Relaxed structures: Ga4AsSb3

Hydrostatic pressure was applied to Ga4AsSb3. The atoms and the lattice relaxed at each pressure.

Ga4AsSb3 (Cm), relaxed in LDA (SIESTA):
{"group": "Cm", "cell": {"a": 14.006, "b": 4.234, "c": 7.317, "beta": 100.13}, "sites": [["As", "2a", 0.4383, 0.5, 0.3136], ["Ga", "2a", 0.2468, 0, 0.7493], ["Ga", "2a", 0.2602, 0.5, 0.2515], ["Ga", "2a", 0.4953, 0, 0.4854], ["Ga", "2a", 0.4976, 0.5, 0.014], ["Sb", "2a", 0.1861, 0.5, 0.5556], ["Sb", "2a", 0.1888, 0, 0.068], ["Sb", "2a", 0.4369, 0, 0.8127]]}

Ga4AsSb3 (Cm), at 0.5 GPa, relaxed in r2SCAN (VASP):
{"group": "Cm", "cell": {"a": 14.061, "b": 4.251, "c": 7.35, "beta": 100.1}, "sites": [["As", "2a", 0.4382, 0.5, 0.3132], ["Ga", "2a", 0.2466, 0, 0.7496], ["Ga", "2a", 0.2605, 0.5, 0.2517], ["Ga", "2a", 0.4953, 0, 0.4847], ["Ga", "2a", 0.4975, 0.5, 0.0142], ["Sb", "2a", 0.1862, 0.5, 0.5558], ["Sb", "2a", 0.1889, 0, 0.0683], ["Sb", "2a", 0.4368, 0, 0.8125]]}

Ga4AsSb3 (Cm), at 0.5 GPa, relaxed in PBEsol (GPAW):
{"group": "Cm", "cell": {"a": 14.041, "b": 4.244, "c": 7.336, "beta": 100.13}, "sites": [["As", "2a", 0.4384, 0.5, 0.3137], ["Ga", "2a", 0.2468, 0, 0.7496], ["Ga", "2a", 0.26, 0.5, 0.2516], ["Ga", "2a", 0.4954, 0, 0.4856], ["Ga", "2a", 0.4976, 0.5, 0.0134], ["Sb", "2a", 0.1861, 0.5, 0.5557], ["Sb", "2a", 0.1887, 0, 0.068], ["Sb", "2a", 0.4369, 0, 0.8124]]}

Ga4AsSb3 (Cm), at 0.5 GPa, relaxed in LDA (SIESTA):
{"group": "Cm", "cell": {"a": 13.966, "b": 4.222, "c": 7.297, "beta": 100.13}, "sites": [["As", "2a", 0.4384, 0.5, 0.3136], ["Ga", "2a", 0.2467, 0, 0.7495], ["Ga", "2a", 0.2603, 0.5, 0.2516], ["Ga", "2a", 0.4953, 0, 0.4852], ["Ga", "2a", 0.4976, 0.5, 0.0138], ["Sb", "2a", 0.1861, 0.5, 0.5556], ["Sb", "2a", 0.1888, 0, 0.0681], ["Sb", "2a", 0.4369, 0, 0.8125]]}

Ga4AsSb3 (Cm), at 1 GPa, relaxed in r2SCAN (VASP):
{"group": "Cm", "cell": {"a": 14.024, "b": 4.239, "c": 7.329, "beta": 100.1}, "sites": [["As", "2a", 0.4382, 0.5, 0.3133], ["Ga", "2a", 0.2466, 0, 0.7496], ["Ga", "2a", 0.2605, 0.5, 0.2517], ["Ga", "2a", 0.4953, 0, 0.4847], ["Ga", "2a", 0.4975, 0.5, 0.0142], ["Sb", "2a", 0.1862, 0.5, 0.5557], ["Sb", "2a", 0.1889, 0, 0.0683], ["Sb", "2a", 0.4368, 0, 0.8125]]}

Ga4AsSb3 (Cm), at 1 GPa, relaxed in PBEsol (GPAW):
{"group": "Cm", "cell": {"a": 14.003, "b": 4.232, "c": 7.316, "beta": 100.14}, "sites": [["As", "2a", 0.4385, 0.5, 0.3138], ["Ga", "2a", 0.2468, 0, 0.7496], ["Ga", "2a", 0.2601, 0.5, 0.2516], ["Ga", "2a", 0.4954, 0, 0.4856], ["Ga", "2a", 0.4976, 0.5, 0.0135], ["Sb", "2a", 0.1861, 0.5, 0.5556], ["Sb", "2a", 0.1887, 0, 0.068], ["Sb", "2a", 0.4369, 0, 0.8124]]}

Ga4AsSb3 (Cm), at 1 GPa, relaxed in LDA (SIESTA):
{"group": "Cm", "cell": {"a": 13.929, "b": 4.21, "c": 7.277, "beta": 100.13}, "sites": [["As", "2a", 0.4384, 0.5, 0.3137], ["Ga", "2a", 0.2467, 0, 0.7495], ["Ga", "2a", 0.2603, 0.5, 0.2516], ["Ga", "2a", 0.4952, 0, 0.4852], ["Ga", "2a", 0.4976, 0.5, 0.0139], ["Sb", "2a", 0.1861, 0.5, 0.5555], ["Sb", "2a", 0.1887, 0, 0.0682], ["Sb", "2a", 0.4369, 0, 0.8124]]}

Ga4AsSb3 (Cm), at 1.5 GPa, relaxed in r2SCAN (VASP):
{"group": "Cm", "cell": {"a": 13.987, "b": 4.228, "c": 7.31, "beta": 100.1}, "sites": [["As", "2a", 0.4383, 0.5, 0.3134], ["Ga", "2a", 0.2466, 0, 0.7495], ["Ga", "2a", 0.2605, 0.5, 0.2517], ["Ga", "2a", 0.4952, 0, 0.4846], ["Ga", "2a", 0.4975, 0.5, 0.0143], ["Sb", "2a", 0.1861, 0.5, 0.5556], ["Sb", "2a", 0.1889, 0, 0.0683], ["Sb", "2a", 0.4369, 0, 0.8125]]}

Ga4AsSb3 (Cm), at 1.5 GPa, relaxed in PBEsol (GPAW):
{"group": "Cm", "cell": {"a": 13.966, "b": 4.221, "c": 7.296, "beta": 100.14}, "sites": [["As", "2a", 0.4386, 0.5, 0.3139], ["Ga", "2a", 0.2468, 0, 0.7495], ["Ga", "2a", 0.2601, 0.5, 0.2516], ["Ga", "2a", 0.4953, 0, 0.4856], ["Ga", "2a", 0.4976, 0.5, 0.0135], ["Sb", "2a", 0.186, 0.5, 0.5555], ["Sb", "2a", 0.1886, 0, 0.068], ["Sb", "2a", 0.4369, 0, 0.8123]]}

Ga4AsSb3 (Cm), at 1.5 GPa, relaxed in LDA (SIESTA):
{"group": "Cm", "cell": {"a": 13.893, "b": 4.199, "c": 7.258, "beta": 100.13}, "sites": [["As", "2a", 0.4385, 0.5, 0.3138], ["Ga", "2a", 0.2467, 0, 0.7495], ["Ga", "2a", 0.2604, 0.5, 0.2516], ["Ga", "2a", 0.4952, 0, 0.4851], ["Ga", "2a", 0.4976, 0.5, 0.0139], ["Sb", "2a", 0.186, 0.5, 0.5554], ["Sb", "2a", 0.1887, 0, 0.0682], ["Sb", "2a", 0.4369, 0, 0.8124]]}

Ga4AsSb3 (Cm), at 2 GPa, relaxed in r2SCAN (VASP):
{"group": "Cm", "cell": {"a": 13.952, "b": 4.217, "c": 7.291, "beta": 100.1}, "sites": [["As", "2a", 0.4383, 0.5, 0.3135], ["Ga", "2a", 0.2466, 0, 0.7494], ["Ga", "2a", 0.2606, 0.5, 0.2518], ["Ga", "2a", 0.4951, 0, 0.4846], ["Ga", "2a", 0.4975, 0.5, 0.0144], ["Sb", "2a", 0.1861, 0.5, 0.5556], ["Sb", "2a", 0.1889, 0, 0.0683], ["Sb", "2a", 0.4369, 0, 0.8125]]}

Ga4AsSb3 (Cm), at 2 GPa, relaxed in PBEsol (GPAW):
{"group": "Cm", "cell": {"a": 13.929, "b": 4.21, "c": 7.277, "beta": 100.14}, "sites": [["As", "2a", 0.4386, 0.5, 0.314], ["Ga", "2a", 0.2467, 0, 0.7495], ["Ga", "2a", 0.2602, 0.5, 0.2516], ["Ga", "2a", 0.4953, 0, 0.4855], ["Ga", "2a", 0.4976, 0.5, 0.0135], ["Sb", "2a", 0.186, 0.5, 0.5555], ["Sb", "2a", 0.1886, 0, 0.0681], ["Sb", "2a", 0.437, 0, 0.8123]]}

Ga4AsSb3 (Cm), at 2 GPa, relaxed in LDA (SIESTA):
{"group": "Cm", "cell": {"a": 13.857, "b": 4.189, "c": 7.24, "beta": 100.13}, "sites": [["As", "2a", 0.4385, 0.5, 0.3139], ["Ga", "2a", 0.2467, 0, 0.7494], ["Ga", "2a", 0.2604, 0.5, 0.2516], ["Ga", "2a", 0.4951, 0, 0.4851], ["Ga", "2a", 0.4976, 0.5, 0.014], ["Sb", "2a", 0.186, 0.5, 0.5553], ["Sb", "2a", 0.1887, 0, 0.0682], ["Sb", "2a", 0.437, 0, 0.8124]]}
